Relaxed structures: YCu2Al3

In YCu2Al3, every Cu atom was replaced by Zn, Pd or Au. Each began in the structure of YCu2Al3, and the atoms and the lattice relaxed within its symmetry.

YCu2Al3 (P6/mmm), relaxed in LDA (GPAW):
{"group": "P6/mmm", "cell": {"a": 5.246, "c": 3.969}, "sites": [["Al", "3g", 0, 0.5, 0.5], ["Cu", "2c", "1/3", "2/3", 0], ["Y", "1a", 0, 0, 0]]}

YCu2Al3 (P6/mmm), relaxed in r2SCAN+SOC (our DFT code):
{"group": "P6/mmm", "cell": {"a": 5.311, "c": 4.034}, "sites": [["Al", "3g", 0, 0.5, 0.5], ["Cu", "2c", "1/3", "2/3", 0], ["Y", "1a", 0, 0, 0]]}

YZn2Al3 (P6/mmm), relaxed in PBEsol (our DFT code):
{"group": "P6/mmm", "cell": {"a": 5.456, "c": 4.117}, "sites": [["Al", "3g", 0, 0.5, 0.5], ["Y", "1a", 0, 0, 0], ["Zn", "2c", "1/3", "2/3", 0]]}

YZn2Al3 (P6/mmm), relaxed in LDA (GPAW):
{"group": "P6/mmm", "cell": {"a": 5.402, "c": 4.064}, "sites": [["Al", "3g", 0, 0.5, 0.5], ["Y", "1a", 0, 0, 0], ["Zn", "2c", "1/3", "2/3", 0]]}

YZn2Al3 (P6/mmm), relaxed in r2SCAN+SOC (our DFT code):
{"group": "P6/mmm", "cell": {"a": 5.478, "c": 4.131}, "sites": [["Al", "3g", 0, 0.5, 0.5], ["Y", "1a", 0, 0, 0], ["Zn", "2c", "1/3", "2/3", 0]]}

YPd2Al3 (P6/mmm), relaxed in LDA (GPAW):
{"group": "P6/mmm", "cell": {"a": 5.29, "c": 4.147}, "sites": [["Al", "3g", 0, 0.5, 0.5], ["Pd", "2c", "1/3", "2/3", 0], ["Y", "1a", 0, 0, 0]]}

YPd2Al3 (P6/mmm), relaxed in r2SCAN+SOC (our DFT code):
{"group": "P6/mmm", "cell": {"a": 5.364, "c": 4.201}, "sites": [["Al", "3g", 0, 0.5, 0.5], ["Pd", "2c", "1/3", "2/3", 0], ["Y", "1a", 0, 0, 0]]}

YAu2Al3 (P6/mmm), relaxed in LDA (GPAW):
{"group": "P6/mmm", "cell": {"a": 5.425, "c": 4.217}, "sites": [["Al", "3g", 0, 0.5, 0.5], ["Au", "2c", "1/3", "2/3", 0], ["Y", "1a", 0, 0, 0]]}

YPd2Al3 (P6/mmm), held on the lattice of YCu2Al3, relaxed in r2SCAN (our DFT code):
{"group": "P6/mmm", "cell": {"a": 5.312, "c": 4.033}, "sites": [["Al", "3g", 0, 0.5, 0.5], ["Pd", "2c", "1/3", "2/3", 0], ["Y", "1a", 0, 0, 0]]}

YPd2Al3 (P6/mmm), held on the lattice of YCu2Al3, relaxed in PBEsol (our DFT code):
{"group": "P6/mmm", "cell": {"a": 5.293, "c": 4.011}, "sites": [["Al", "3g", 0, 0.5, 0.5], ["Pd", "2c", "1/3", "2/3", 0], ["Y", "1a", 0, 0, 0]]}

YPd2Al3 (P6/mmm), held on the lattice of YCu2Al3, relaxed in LDA (GPAW):
{"group": "P6/mmm", "cell": {"a": 5.246, "c": 3.969}, "sites": [["Al", "3g", 0, 0.5, 0.5], ["Pd", "2c", "1/3", "2/3", 0], ["Y", "1a", 0, 0, 0]]}

YPd2Al3 (P6/mmm), held on the lattice of YCu2Al3, relaxed in r2SCAN+SOC (our DFT code):
{"group": "P6/mmm", "cell": {"a": 5.311, "c": 4.034}, "sites": [["Al", "3g", 0, 0.5, 0.5], ["Pd", "2c", "1/3", "2/3", 0], ["Y", "1a", 0, 0, 0]]}
